Relaxed structures from a DFT study of Li on Zr's site in ZrO2 (P21/c)

They can include metastable forms and reference structures, such as a clean host or a free molecule. Learned potentials proposed many of the starting structures, and made any amorphous part.

A periodic cell (LiO48Zr23, charge +1), relaxed in HSE06:
72
Lattice="6.0144 -5.2253 -5.2696 6.0144 5.2253 -5.2696 3.4302 0 10.5104" pbc="T T T"
Li 12.197 0.081 -9.154
O 8.521 0.882 -7.059
Zr 10.236 -0.273 -6.821
Zr 7.296 -2.854 -6.382
Zr 7.336 2.433 -6.327
O 9.038 -1.793 -5.958
O 10.933 1.256 -5.352
O 11.448 -1.264 -5.157
O 6.168 3.867 -5.219
O 6.259 -1.314 -5.132
O 8.105 1.818 -4.367
O 8.215 -3.559 -4.257
Zr 9.937 2.642 -4.263
Zr 9.97 -2.34 -4.13
Zr 6.946 0.19 -3.739
Zr 12.168 0.187 -3.739
O 8.7 -0.872 -3.442
O 5.381 1.287 -2.766
O 10.59 1.295 -2.75
O 5.27 -3.843 -2.639
O 11.023 -1.35 -2.515
O 5.867 -1.329 -2.543
O 5.709 3.794 -2.489
O 7.893 -4.234 -2.086
O 12.935 0.945 -1.924
O 2.555 0.896 -1.81
O 7.71 0.875 -1.837
Zr 4.263 -0.221 -1.531
Zr 9.407 -0.239 -1.537
Zr 6.439 -2.801 -1.163
Zr 6.507 2.39 -1.164
O 8.228 3.574 -0.917
O 8.214 -1.751 -0.842
O 3.034 -1.642 -0.646
O 4.963 1.255 -0.122
O 10.096 1.269 -0.147
O 5.452 -1.326 0.063
O 10.51 -1.287 0.131
O 7.351 -3.668 0.578
O 12.431 1.646 0.734
O 7.293 1.716 0.753
Zr 8.963 -2.423 1.058
Zr 9.004 2.802 1.076
Zr 6.106 0.233 1.484
Zr 11.207 0.207 1.542
O 7.724 -0.991 1.832
O 1.966 0.566 1.832
O 7.814 4.269 1.837
O 12.879 -0.94 1.858
O 9.691 -3.907 2.463
O 4.544 1.333 2.504
O 9.628 1.331 2.479
O 4.697 -1.341 2.611
O 10.152 3.862 2.721
O 10.076 -1.377 2.758
O 6.846 0.881 3.375
Zr 8.538 -0.25 3.738
Zr 8.602 4.981 3.737
Zr 3.524 -0.197 3.837
Zr 5.678 -2.892 4.162
Zr 5.692 2.393 4.165
O 7.298 -1.682 4.488
O 7.286 3.564 4.483
O 9.185 -3.906 5.058
O 9.261 1.218 5.128
O 4.12 1.252 5.143
O 4.564 -1.279 5.357
O 6.452 1.658 6.024
Zr 8.153 -2.462 6.366
Zr 8.138 2.819 6.356
Zr 5.266 0.2 6.814
O 6.917 -0.975 7.159

A periodic cell (LiO48Zr23, net moment 1 μB), relaxed in HSE06:
72
Lattice="6.0144 -5.2253 -5.2696 6.0144 5.2253 -5.2696 3.4302 0 10.5104" pbc="T T T"
O 8.489 0.832 -7.083
Zr 10.247 -0.214 -6.819
Zr 7.319 2.405 -6.371
O 8.995 -1.865 -5.913
O 10.905 1.263 -5.324
O 6.291 -1.298 -5.158
O 6.178 3.85 -5.241
O 11.402 -1.247 -5.144
O 8.082 1.73 -4.476
Zr 4.767 -2.475 -4.148
Zr 9.963 -2.325 -4.135
Zr 9.766 2.847 -4.148
Zr 6.912 0.215 -3.764
Li 6.899 4.907 -3.802
Zr 12.1 0.255 -3.742
O 7.935 -3.419 -3.464
O 8.671 -0.881 -3.436
O 5.353 1.314 -2.78
O 10.534 1.361 -2.74
O 5.228 -3.831 -2.579
O 5.818 -1.308 -2.545
O 10.988 -1.316 -2.525
O 5.712 3.818 -2.479
O 7.934 -3.894 -2.246
O 7.709 0.945 -1.883
O 12.928 0.991 -1.946
O 2.494 0.892 -1.81
Zr 4.197 -0.204 -1.57
Zr 9.383 -0.201 -1.547
Zr 14.602 -0.221 -1.532
Zr 6.484 2.402 -1.158
Zr 6.306 -2.759 -1.093
O 3.052 -1.738 -0.805
O 8.133 -1.67 -0.827
O 8.165 3.63 -0.795
O 4.917 1.288 -0.144
O 10.101 1.278 -0.141
O 5.365 -1.273 0.094
O 10.489 -1.278 0.089
O 7.331 -3.667 0.536
O 7.279 1.707 0.733
O 12.475 1.642 0.752
Zr 8.939 -2.409 0.992
Zr 8.962 2.863 1.074
Zr 6.101 0.236 1.481
Zr 11.202 0.227 1.511
O 7.732 -0.965 1.815
O 12.841 -0.968 1.89
O 2.69 -0.906 1.9
O 7.751 4.283 1.876
O 9.658 -3.884 2.388
O 4.562 1.359 2.46
O 9.634 1.36 2.469
O 10.055 -1.338 2.691
O 10.116 3.899 2.701
O 5.034 -1.335 2.764
O 6.865 0.933 3.368
Zr 3.5 -0.292 3.661
Zr 8.513 -0.227 3.722
Zr 10.684 -2.781 3.995
Zr 5.679 -2.853 4.165
Zr 5.661 2.403 4.15
O 7.352 -1.691 4.498
O 7.256 3.622 4.509
O 9.288 -3.869 5.026
O 9.199 1.22 5.112
O 4.083 1.258 5.051
O 4.539 -1.288 5.355
O 6.409 1.693 6.013
Zr 8.116 2.864 6.348
Zr 5.225 0.201 6.742
O 6.911 -0.93 7.085

A periodic cell (LiO48Zr23, charge -1), relaxed in HSE06:
72
Lattice="6.0144 -5.2253 -5.2696 6.0144 5.2253 -5.2696 3.4302 0 10.5104" pbc="T T T"
O 8.484 0.83 -7.076
Zr 10.245 -0.23 -6.794
Zr 7.322 2.415 -6.364
O 8.98 -1.868 -5.913
O 10.949 1.245 -5.366
O 6.282 -1.282 -5.157
O 6.189 3.879 -5.231
O 11.363 -1.276 -5.117
O 8.099 1.722 -4.496
Zr 9.808 2.835 -4.174
Zr 4.763 -2.473 -4.147
Zr 9.838 -2.373 -4.069
Zr 6.913 0.234 -3.758
Zr 12.088 0.23 -3.762
O 8.022 -3.54 -3.641
O 8.666 -0.823 -3.426
O 5.347 1.322 -2.772
O 10.537 1.357 -2.762
O 5.216 -3.831 -2.618
O 5.833 -1.314 -2.544
O 10.952 -1.336 -2.505
O 5.705 3.824 -2.454
O 7.944 -3.965 -2.241
O 7.699 0.972 -1.876
O 12.907 0.985 -1.948
O 2.489 0.881 -1.799
Zr 4.213 -0.219 -1.556
Zr 9.376 -0.181 -1.535
Zr 14.594 -0.218 -1.53
Zr 6.405 -2.82 -1.176
Zr 6.45 2.407 -1.125
O 3.059 -1.745 -0.821
O 8.145 -1.634 -0.807
O 8.13 3.641 -0.775
O 10.091 1.298 -0.151
O 4.902 1.261 -0.128
O 5.391 -1.291 0.081
O 10.5 -1.261 0.11
O 7.348 -3.675 0.539
O 7.284 1.696 0.74
O 12.455 1.66 0.752
Zr 8.945 -2.406 0.994
Zr 8.96 2.869 1.07
Li 0.982 -0.121 1.504
Zr 6.092 0.22 1.481
Zr 11.209 0.234 1.517
O 7.739 -0.969 1.832
O 2.695 -0.983 1.886
O 12.842 -0.96 1.893
O 7.735 4.271 1.885
O 9.658 -3.888 2.39
O 4.588 1.341 2.479
O 9.635 1.355 2.468
O 10.063 -1.354 2.708
O 10.11 3.897 2.699
O 5.027 -1.323 2.759
O 6.885 0.94 3.374
Zr 3.422 -0.261 3.624
Zr 8.522 -0.225 3.728
Zr 10.681 -2.798 4.019
Zr 5.671 -2.833 4.151
Zr 5.662 2.392 4.157
O 7.337 -1.678 4.494
O 7.259 3.626 4.519
O 9.228 -3.85 4.997
O 9.199 1.244 5.117
O 4.095 1.277 5.066
O 4.52 -1.274 5.35
O 6.421 1.698 6.026
Zr 8.135 2.89 6.357
Zr 5.228 0.206 6.739
O 6.916 -0.926 7.086

A periodic cell (LiO48Zr23, charge -2, net moment 1 μB), relaxed in HSE06:
72
Lattice="6.0144 -5.2253 -5.2696 6.0144 5.2253 -5.2696 3.4302 0 10.5104" pbc="T T T"
O 8.492 0.859 -7.095
Zr 10.282 -0.198 -6.841
Zr 7.325 2.419 -6.353
O 9.062 -1.721 -6.045
O 10.962 1.238 -5.367
O 6.19 3.882 -5.234
O 6.282 -1.293 -5.144
O 11.427 -1.266 -5.127
O 8.135 -3.578 -4.468
O 8.108 1.707 -4.472
Zr 9.906 -2.339 -4.184
Zr 9.818 2.861 -4.162
Zr 6.912 0.209 -3.758
Zr 12.087 0.255 -3.728
O 8.614 -0.965 -3.426
O 5.362 1.294 -2.782
O 10.493 1.351 -2.755
O 5.208 -3.828 -2.674
O 5.847 -1.344 -2.529
O 10.967 -1.32 -2.518
O 5.707 3.784 -2.462
O 7.693 0.892 -1.861
O 7.711 -4.28 -1.783
O 2.529 0.882 -1.793
O 12.833 0.916 -1.849
Zr 4.251 -0.246 -1.549
Zr 9.391 -0.22 -1.532
Zr 14.588 -0.207 -1.514
Zr 6.476 -2.888 -1.153
Zr 6.476 2.384 -1.138
O 3.067 -1.757 -0.824
O 8.198 -1.695 -0.798
O 8.187 3.499 -0.811
O 4.904 1.279 -0.143
O 10.062 1.28 -0.138
O 5.376 -1.25 0.101
O 10.527 -1.25 0.108
O 7.249 -3.476 0.81
O 7.239 1.725 0.786
O 12.389 1.736 0.781
Zr 8.966 -2.387 1.062
Zr 8.955 2.856 1.081
Zr 6.054 0.214 1.516
Zr 11.206 0.247 1.521
Li 1.064 0.072 1.644
O 2.712 -0.918 1.841
O 7.784 -0.874 1.815
O 12.89 -0.885 1.801
O 7.777 4.343 1.838
O 9.683 -3.884 2.437
O 4.52 1.374 2.48
O 9.62 1.37 2.488
O 5.029 -1.336 2.748
O 10.083 -1.347 2.73
O 10.123 3.898 2.711
O 6.836 0.914 3.411
Zr 3.311 -0.205 3.657
Zr 8.523 -0.226 3.727
Zr 10.746 -2.83 4.096
Zr 5.628 -2.811 4.151
Zr 5.64 2.393 4.163
O 7.326 -1.682 4.462
O 7.286 3.563 4.468
O 9.137 -3.837 4.984
O 9.204 1.231 5.122
O 4.083 1.29 5.113
O 4.505 -1.26 5.371
O 6.411 1.72 6.049
Zr 8.144 2.887 6.348
Zr 8.165 -2.473 6.359
Zr 5.223 0.208 6.753
O 6.932 -0.904 7.081

A periodic cell (LiO48Zr23, charge -3), relaxed in HSE06:
72
Lattice="6.0144 -5.2253 -5.2696 6.0144 5.2253 -5.2696 3.4302 0 10.5104" pbc="T T T"
O 8.496 0.852 -7.078
Zr 10.31 -0.199 -6.842
Zr 7.326 2.425 -6.358
Zr 7.368 -2.884 -6.313
O 9.079 -1.718 -6.104
O 10.951 1.24 -5.359
O 6.198 3.893 -5.257
O 6.252 -1.259 -5.143
O 11.407 -1.274 -5.139
O 8.1 -3.426 -4.488
O 8.09 1.745 -4.46
Zr 4.746 -2.485 -4.151
Zr 9.76 -2.414 -4.205
Zr 9.817 2.868 -4.159
Zr 6.912 0.221 -3.75
Zr 12.053 0.219 -3.735
O 8.653 -0.845 -3.448
O 5.35 1.305 -2.782
O 5.225 -3.82 -2.662
O 10.482 1.356 -2.749
O 5.862 -1.34 -2.527
O 10.952 -1.332 -2.503
O 5.723 3.787 -2.474
O 2.546 0.858 -1.85
O 7.669 0.884 -1.828
O 12.803 0.873 -1.835
O 7.702 -4.323 -1.707
Zr 4.26 -0.249 -1.56
Zr 9.386 -0.219 -1.534
Zr 14.586 -0.204 -1.524
Zr 6.484 -2.889 -1.14
Zr 6.457 2.4 -1.122
O 3.076 -1.761 -0.835
O 8.214 -1.724 -0.811
O 8.2 3.469 -0.814
O 4.919 1.257 -0.147
O 10.061 1.273 -0.13
O 5.386 -1.263 0.101
O 10.53 -1.257 0.12
O 7.237 1.736 0.807
O 12.374 1.747 0.798
O 7.226 -3.462 0.852
Zr 8.971 -2.403 1.088
Zr 8.959 2.849 1.078
Zr 6.05 0.216 1.519
Zr 11.209 0.228 1.534
Li 1.133 0.181 1.597
O 2.729 -0.903 1.841
O 7.796 -0.861 1.802
O 12.912 -0.865 1.778
O 7.776 4.35 1.816
O 9.672 -3.908 2.448
O 4.507 1.351 2.488
O 9.623 1.362 2.495
O 10.085 -1.361 2.743
O 5.046 -1.349 2.745
O 10.128 3.886 2.69
O 6.828 0.897 3.419
Zr 3.318 -0.212 3.664
Zr 8.538 -0.239 3.727
Zr 5.635 -2.823 4.152
Zr 5.631 2.397 4.151
O 7.33 -1.705 4.443
O 7.294 3.54 4.442
O 9.088 -3.853 4.991
O 9.204 1.246 5.117
O 4.085 1.287 5.124
O 4.505 -1.259 5.353
O 6.419 1.733 6.042
Zr 8.159 2.897 6.333
Zr 5.232 0.218 6.75
O 6.946 -0.905 7.057

A periodic cell (LiO48Zr23, charge -2, net moment 1 μB), relaxed in HSE06:
72
Lattice="6.0144 -5.2253 -5.2696 6.0144 5.2253 -5.2696 3.4302 0 10.5104" pbc="T T T"
O 8.49 0.858 -7.095
Zr 10.285 -0.195 -6.842
Zr 7.327 2.419 -6.358
O 9.063 -1.721 -6.047
O 10.965 1.237 -5.369
O 6.197 3.894 -5.231
O 6.281 -1.285 -5.148
O 11.43 -1.267 -5.131
O 8.154 -3.599 -4.508
O 8.115 1.702 -4.479
Zr 9.908 -2.334 -4.185
Zr 9.827 2.855 -4.165
Zr 6.909 0.215 -3.758
Zr 12.087 0.249 -3.729
O 8.612 -0.966 -3.429
O 5.36 1.303 -2.78
O 10.494 1.352 -2.757
O 5.197 -3.816 -2.668
O 5.851 -1.336 -2.531
O 10.972 -1.316 -2.515
O 5.71 3.79 -2.464
O 7.696 0.899 -1.864
O 7.723 -4.261 -1.822
O 2.529 0.883 -1.787
O 12.832 0.914 -1.845
Zr 4.256 -0.244 -1.551
Zr 9.396 -0.219 -1.533
Zr 14.589 -0.203 -1.514
Zr 6.48 -2.885 -1.16
Zr 6.475 2.391 -1.135
O 3.069 -1.756 -0.827
O 8.198 -1.69 -0.801
O 8.18 3.51 -0.805
O 4.902 1.276 -0.143
O 10.058 1.284 -0.138
O 5.381 -1.252 0.099
O 10.531 -1.247 0.104
O 7.255 -3.482 0.802
O 7.241 1.73 0.786
O 12.382 1.749 0.784
Zr 8.968 -2.385 1.056
Zr 8.956 2.859 1.08
Zr 6.056 0.216 1.514
Zr 11.204 0.247 1.52
Li 1.073 0.029 1.607
O 2.705 -0.943 1.849
O 7.784 -0.871 1.813
O 12.893 -0.876 1.794
O 7.779 4.348 1.837
O 9.677 -3.884 2.44
O 4.518 1.373 2.476
O 9.617 1.372 2.489
O 5.031 -1.331 2.745
O 10.081 -1.34 2.722
O 10.127 3.899 2.708
O 6.833 0.911 3.414
Zr 3.31 -0.202 3.65
Zr 8.526 -0.219 3.725
Zr 10.745 -2.824 4.089
Zr 5.628 -2.806 4.151
Zr 5.638 2.398 4.161
O 7.329 -1.685 4.457
O 7.297 3.555 4.46
O 9.137 -3.829 4.988
O 9.203 1.243 5.125
O 4.082 1.292 5.113
O 4.506 -1.255 5.365
O 6.405 1.73 6.052
Zr 8.145 2.891 6.347
Zr 8.161 -2.468 6.363
Zr 5.22 0.212 6.749
O 6.932 -0.891 7.075

A periodic cell (LiO48Zr23, charge +1), relaxed in DD-RSH-CAM:
72
Lattice="6.0144 -5.2253 -5.2696 6.0144 5.2253 -5.2696 3.4302 0 10.5104" pbc="T T T"
Li 12.21 0.084 -9.157
O 8.53 0.889 -7.08
Zr 10.233 -0.276 -6.822
Zr 7.297 -2.854 -6.382
Zr 7.337 2.429 -6.329
O 9.03 -1.78 -5.942
O 10.948 1.258 -5.359
O 6.155 3.855 -5.217
O 6.246 -1.319 -5.123
O 11.433 -1.263 -5.143
O 8.122 1.786 -4.401
O 8.232 -3.569 -4.273
Zr 9.94 2.633 -4.268
Zr 9.964 -2.338 -4.123
Zr 6.944 0.188 -3.738
Zr 12.177 0.182 -3.74
O 8.689 -0.889 -3.418
O 5.392 1.284 -2.777
O 10.608 1.292 -2.761
O 5.284 -3.846 -2.642
O 11.005 -1.351 -2.502
O 5.851 -1.326 -2.532
O 5.688 3.782 -2.476
O 7.93 -4.178 -2.109
O 7.723 0.898 -1.86
O 12.941 0.952 -1.935
O 2.562 0.906 -1.822
Zr 4.253 -0.221 -1.531
Zr 9.399 -0.238 -1.533
Zr 6.441 -2.796 -1.167
Zr 6.508 2.385 -1.164
O 8.212 3.597 -0.903
O 8.199 -1.73 -0.816
O 3.029 -1.639 -0.637
O 10.107 1.272 -0.155
O 4.98 1.253 -0.132
O 5.441 -1.333 0.067
O 10.495 -1.287 0.14
O 7.356 -3.673 0.571
O 12.441 1.636 0.722
O 7.305 1.703 0.735
Zr 8.958 -2.419 1.063
Zr 9.002 2.802 1.077
Zr 6.11 0.238 1.478
Zr 11.212 0.207 1.536
O 1.959 0.594 1.843
O 7.711 -1.002 1.85
O 12.868 -0.953 1.873
O 7.806 4.254 1.855
O 9.704 -3.907 2.454
O 4.564 1.331 2.495
O 9.643 1.33 2.468
O 4.673 -1.345 2.616
O 10.14 3.865 2.727
O 10.065 -1.377 2.769
O 6.86 0.893 3.358
Zr 8.532 -0.255 3.741
Zr 8.597 4.977 3.743
Zr 3.517 -0.195 3.841
Zr 5.683 -2.899 4.166
Zr 5.697 2.39 4.161
O 7.287 -1.674 4.504
O 7.271 3.575 4.5
O 9.196 -3.907 5.05
O 9.274 1.21 5.118
O 4.13 1.257 5.135
O 4.546 -1.274 5.364
O 6.46 1.644 6.009
Zr 8.153 -2.465 6.37
Zr 8.13 2.82 6.357
Zr 5.269 0.201 6.816
O 6.91 -0.987 7.171

A periodic cell (LiO48Zr23, net moment 1 μB), relaxed in DD-RSH-CAM:
72
Lattice="6.0144 -5.2253 -5.2696 6.0144 5.2253 -5.2696 3.4302 0 10.5104" pbc="T T T"
O 8.498 0.844 -7.1
Zr 10.25 -0.205 -6.827
Zr 7.32 2.408 -6.372
O 8.983 -1.861 -5.897
O 10.918 1.266 -5.33
O 6.278 -1.303 -5.151
O 6.165 3.841 -5.235
O 11.387 -1.245 -5.134
O 8.094 1.712 -4.499
Zr 9.765 2.838 -4.155
Zr 4.761 -2.474 -4.149
Zr 9.961 -2.317 -4.134
Zr 6.915 0.212 -3.768
Li 6.915 4.856 -3.796
Zr 12.105 0.257 -3.747
O 7.945 -3.459 -3.44
O 8.663 -0.89 -3.424
O 5.365 1.31 -2.795
O 10.545 1.359 -2.747
O 5.234 -3.827 -2.578
O 5.807 -1.307 -2.54
O 10.975 -1.315 -2.518
O 5.7 3.813 -2.469
O 7.943 -3.899 -2.234
O 12.93 0.993 -1.955
O 7.715 0.958 -1.899
O 2.502 0.906 -1.827
Zr 4.19 -0.205 -1.574
Zr 9.376 -0.201 -1.547
Zr 14.593 -0.224 -1.526
Zr 6.487 2.398 -1.159
Zr 6.311 -2.751 -1.093
O 3.038 -1.719 -0.788
O 8.126 -1.655 -0.815
O 8.158 3.635 -0.776
O 4.931 1.288 -0.155
O 10.114 1.279 -0.149
O 5.356 -1.277 0.097
O 10.479 -1.278 0.094
O 7.33 -3.656 0.54
O 12.483 1.636 0.736
O 7.284 1.702 0.723
Zr 8.932 -2.4 0.99
Zr 8.954 2.867 1.078
Zr 6.104 0.236 1.479
Zr 11.208 0.232 1.507
O 7.73 -0.965 1.828
O 12.836 -0.97 1.898
O 2.69 -0.938 1.924
O 7.746 4.283 1.887
O 9.676 -3.872 2.373
O 4.575 1.359 2.447
O 9.65 1.367 2.459
O 10.045 -1.329 2.7
O 10.103 3.909 2.708
O 5.034 -1.333 2.774
O 6.872 0.944 3.352
Zr 3.503 -0.3 3.669
Zr 8.505 -0.226 3.725
Zr 10.683 -2.774 3.987
Zr 5.663 2.402 4.145
Zr 5.686 -2.855 4.162
O 7.343 -1.678 4.512
O 7.246 3.627 4.518
O 9.287 -3.862 5.006
O 4.096 1.259 5.043
O 9.214 1.217 5.1
O 4.524 -1.287 5.361
O 6.419 1.684 6
Zr 8.105 2.865 6.351
Zr 5.226 0.202 6.742
O 6.904 -0.939 7.097

A periodic cell (LiO48Zr23, charge -1), relaxed in DD-RSH-CAM:
72
Lattice="6.0144 -5.2253 -5.2696 6.0144 5.2253 -5.2696 3.4302 0 10.5104" pbc="T T T"
O 8.501 0.853 -7.101
Zr 10.241 -0.227 -6.794
Zr 7.322 2.414 -6.365
O 8.969 -1.857 -5.895
O 10.965 1.245 -5.375
O 6.17 3.868 -5.229
O 6.262 -1.283 -5.146
O 11.345 -1.273 -5.105
O 8.116 1.695 -4.522
Zr 9.805 2.829 -4.175
Zr 4.756 -2.472 -4.148
Zr 9.832 -2.372 -4.06
Zr 6.915 0.236 -3.759
Zr 12.092 0.231 -3.768
O 8.054 -3.577 -3.642
O 8.645 -0.847 -3.401
O 5.361 1.319 -2.786
O 10.551 1.355 -2.775
O 5.226 -3.829 -2.62
O 5.82 -1.312 -2.539
O 10.933 -1.339 -2.494
O 5.677 3.813 -2.441
O 7.967 -3.946 -2.247
O 12.913 0.997 -1.966
O 7.71 0.987 -1.894
O 2.5 0.897 -1.819
Zr 4.208 -0.223 -1.556
Zr 9.372 -0.18 -1.534
Zr 14.582 -0.22 -1.527
Zr 6.409 -2.815 -1.18
Zr 6.458 2.405 -1.125
O 3.04 -1.722 -0.795
O 8.134 -1.618 -0.787
O 8.124 3.65 -0.754
O 10.108 1.301 -0.164
O 4.926 1.256 -0.142
O 5.378 -1.297 0.088
O 10.484 -1.257 0.12
O 7.352 -3.676 0.531
O 12.467 1.648 0.73
O 7.293 1.683 0.725
Zr 8.942 -2.402 0.997
Zr 8.953 2.871 1.072
Li 1.001 -0.13 1.498
Zr 6.097 0.219 1.481
Zr 11.216 0.239 1.511
O 7.733 -0.978 1.848
O 2.681 -1.021 1.923
O 12.836 -0.966 1.905
O 7.726 4.264 1.899
O 9.678 -3.882 2.376
O 4.604 1.338 2.47
O 9.654 1.362 2.455
O 10.052 -1.345 2.72
O 10.093 3.904 2.709
O 5.02 -1.322 2.77
O 6.896 0.954 3.358
Zr 3.421 -0.265 3.631
Zr 8.514 -0.224 3.729
Zr 10.682 -2.792 4.012
Zr 5.676 -2.833 4.146
Zr 5.664 2.391 4.151
O 7.324 -1.662 4.51
O 7.243 3.638 4.534
O 9.225 -3.843 4.978
O 9.216 1.239 5.104
O 4.11 1.28 5.057
O 4.505 -1.272 5.364
O 6.434 1.683 6.006
Zr 8.123 2.889 6.357
Zr 5.231 0.208 6.739
O 6.906 -0.939 7.103

A periodic cell (LiO48Zr23, charge -2, net moment 1 μB), relaxed in DD-RSH-CAM:
72
Lattice="6.0144 -5.2253 -5.2696 6.0144 5.2253 -5.2696 3.4302 0 10.5104" pbc="T T T"
O 8.503 0.877 -7.114
Zr 10.277 -0.195 -6.844
Zr 7.327 2.42 -6.356
O 9.051 -1.705 -6.024
O 10.978 1.238 -5.377
O 6.17 3.869 -5.237
O 6.269 -1.296 -5.131
O 11.413 -1.267 -5.115
O 8.146 -3.584 -4.488
O 8.118 1.69 -4.495
Zr 9.909 -2.33 -4.179
Zr 9.814 2.859 -4.162
Zr 6.916 0.21 -3.757
Zr 12.092 0.255 -3.73
O 8.61 -0.97 -3.41
O 5.375 1.288 -2.792
O 10.508 1.351 -2.766
O 5.221 -3.826 -2.676
O 5.838 -1.346 -2.522
O 10.953 -1.317 -2.507
O 5.678 3.769 -2.446
O 7.705 0.91 -1.88
O 12.843 0.93 -1.869
O 7.732 -4.26 -1.794
O 2.541 0.899 -1.814
Zr 4.249 -0.253 -1.554
Zr 9.387 -0.219 -1.53
Zr 14.58 -0.211 -1.512
Zr 6.485 -2.888 -1.151
Zr 6.481 2.382 -1.136
O 3.053 -1.736 -0.802
O 8.188 -1.677 -0.781
O 8.172 3.518 -0.785
O 4.915 1.28 -0.155
O 10.077 1.284 -0.149
O 5.359 -1.251 0.11
O 10.512 -1.249 0.118
O 7.261 -3.493 0.794
O 7.25 1.706 0.768
O 12.401 1.719 0.76
Zr 8.96 -2.385 1.06
Zr 8.949 2.855 1.084
Zr 6.059 0.213 1.515
Zr 11.212 0.249 1.519
Li 1.086 0.081 1.645
O 7.772 -0.891 1.835
O 12.88 -0.897 1.816
O 2.703 -0.95 1.873
O 7.765 4.327 1.858
O 9.694 -3.884 2.425
O 4.532 1.372 2.466
O 9.634 1.366 2.478
O 10.068 -1.343 2.739
O 10.107 3.902 2.717
O 5.023 -1.331 2.759
O 6.844 0.928 3.394
Zr 3.308 -0.209 3.662
Zr 8.516 -0.227 3.729
Zr 5.635 -2.81 4.149
Zr 10.747 -2.828 4.086
Zr 5.642 2.393 4.16
O 7.317 -1.668 4.481
O 7.267 3.578 4.486
O 9.144 -3.828 4.968
O 9.22 1.228 5.111
O 4.1 1.291 5.105
O 4.49 -1.261 5.38
O 6.425 1.702 6.028
Zr 8.135 2.886 6.349
Zr 8.156 -2.476 6.361
Zr 5.226 0.21 6.753
O 6.919 -0.919 7.098

A periodic cell (LiO48Zr23, charge -3), relaxed in DD-RSH-CAM:
72
Lattice="6.0144 -5.2253 -5.2696 6.0144 5.2253 -5.2696 3.4302 0 10.5104" pbc="T T T"
O 8.513 0.883 -7.112
Zr 10.302 -0.197 -6.841
Zr 7.328 2.418 -6.362
Zr 7.375 -2.878 -6.32
O 9.062 -1.68 -6.074
O 10.976 1.237 -5.374
O 6.171 3.875 -5.254
O 6.236 -1.264 -5.125
O 11.399 -1.275 -5.127
O 8.131 -3.441 -4.528
O 8.107 1.716 -4.489
Zr 9.762 -2.401 -4.207
Zr 9.817 2.862 -4.157
Zr 4.738 -2.482 -4.15
Zr 6.916 0.221 -3.752
Zr 12.061 0.222 -3.736
O 8.633 -0.876 -3.416
O 5.368 1.299 -2.796
O 10.501 1.352 -2.764
O 5.236 -3.817 -2.666
O 5.845 -1.338 -2.511
O 10.94 -1.327 -2.484
O 5.691 3.772 -2.456
O 2.561 0.884 -1.875
O 7.688 0.913 -1.858
O 12.82 0.904 -1.863
O 7.733 -4.282 -1.747
Zr 4.253 -0.253 -1.559
Zr 9.384 -0.22 -1.531
Zr 14.575 -0.206 -1.526
Zr 6.495 -2.889 -1.14
Zr 6.462 2.391 -1.121
O 3.055 -1.733 -0.804
O 8.199 -1.693 -0.781
O 8.177 3.502 -0.785
O 4.934 1.258 -0.162
O 10.077 1.279 -0.146
O 5.363 -1.261 0.118
O 10.513 -1.258 0.137
O 7.25 -3.496 0.82
O 7.257 1.705 0.779
O 12.394 1.717 0.768
Zr 8.966 -2.398 1.092
Zr 8.954 2.852 1.08
Zr 6.057 0.218 1.518
Zr 11.21 0.234 1.53
Li 1.156 0.19 1.592
O 7.774 -0.894 1.834
O 12.897 -0.885 1.802
O 7.758 4.32 1.844
O 2.715 -0.945 1.877
O 9.688 -3.911 2.433
O 4.521 1.349 2.471
O 9.635 1.36 2.479
O 10.108 3.889 2.708
O 10.068 -1.353 2.756
O 5.028 -1.343 2.758
O 6.844 0.922 3.393
Zr 3.315 -0.215 3.67
Zr 8.53 -0.244 3.731
Zr 5.637 2.393 4.148
Zr 5.639 -2.822 4.15
O 7.313 -1.681 4.47
O 7.274 3.569 4.474
O 9.099 -3.842 4.97
O 9.223 1.243 5.103
O 4.103 1.292 5.112
O 4.49 -1.265 5.373
O 6.431 1.703 6.014
Zr 8.143 2.891 6.337
Zr 5.235 0.218 6.749
O 6.926 -0.933 7.089

A periodic cell (LiO48Zr23, charge -2, net moment 1 μB), relaxed in DD-RSH-CAM:
72
Lattice="6.0144 -5.2253 -5.2696 6.0144 5.2253 -5.2696 3.4302 0 10.5104" pbc="T T T"
O 8.503 0.888 -7.125
Zr 10.274 -0.191 -6.844
Zr 7.329 2.421 -6.358
O 9.048 -1.694 -6.018
O 10.986 1.236 -5.382
O 6.172 3.877 -5.226
O 6.268 -1.288 -5.135
O 11.414 -1.267 -5.112
O 8.169 -3.622 -4.522
O 8.131 1.676 -4.51
Zr 9.905 -2.329 -4.182
Zr 9.821 2.857 -4.166
Zr 6.92 0.214 -3.761
Zr 12.1 0.26 -3.732
O 8.609 -0.979 -3.403
O 5.38 1.294 -2.796
O 10.517 1.352 -2.772
O 5.207 -3.814 -2.675
O 5.836 -1.336 -2.521
O 10.956 -1.312 -2.508
O 5.676 3.775 -2.442
O 7.715 0.923 -1.892
O 12.851 0.942 -1.875
O 7.744 -4.234 -1.842
O 2.543 0.911 -1.817
Zr 4.247 -0.247 -1.55
Zr 9.391 -0.215 -1.532
Zr 14.583 -0.207 -1.509
Zr 6.489 -2.889 -1.164
Zr 6.482 2.382 -1.139
O 3.05 -1.729 -0.8
O 8.184 -1.662 -0.776
O 8.159 3.538 -0.773
O 4.918 1.283 -0.158
O 10.078 1.29 -0.155
O 5.359 -1.25 0.112
O 10.512 -1.248 0.115
O 7.279 -3.509 0.771
O 7.258 1.701 0.759
O 12.404 1.718 0.754
Zr 8.96 -2.379 1.058
Zr 8.951 2.862 1.084
Zr 6.057 0.216 1.512
Zr 11.21 0.254 1.514
Li 1.08 0.014 1.618
O 7.763 -0.898 1.84
O 12.875 -0.901 1.82
O 2.691 -0.986 1.889
O 7.762 4.322 1.868
O 9.698 -3.878 2.424
O 4.535 1.376 2.461
O 9.633 1.368 2.474
O 10.068 -1.338 2.736
O 10.106 3.905 2.722
O 5.017 -1.324 2.761
O 6.85 0.938 3.385
Zr 3.303 -0.205 3.653
Zr 8.516 -0.224 3.727
Zr 5.638 -2.804 4.148
Zr 10.746 -2.824 4.085
Zr 5.644 2.393 4.158
O 7.314 -1.657 4.483
O 7.272 3.583 4.491
O 9.148 -3.819 4.965
O 9.223 1.237 5.108
O 4.1 1.297 5.101
O 4.49 -1.26 5.383
O 6.424 1.7 6.021
Zr 8.137 2.888 6.349
Zr 8.157 -2.468 6.359
Zr 5.226 0.213 6.75
O 6.916 -0.919 7.103
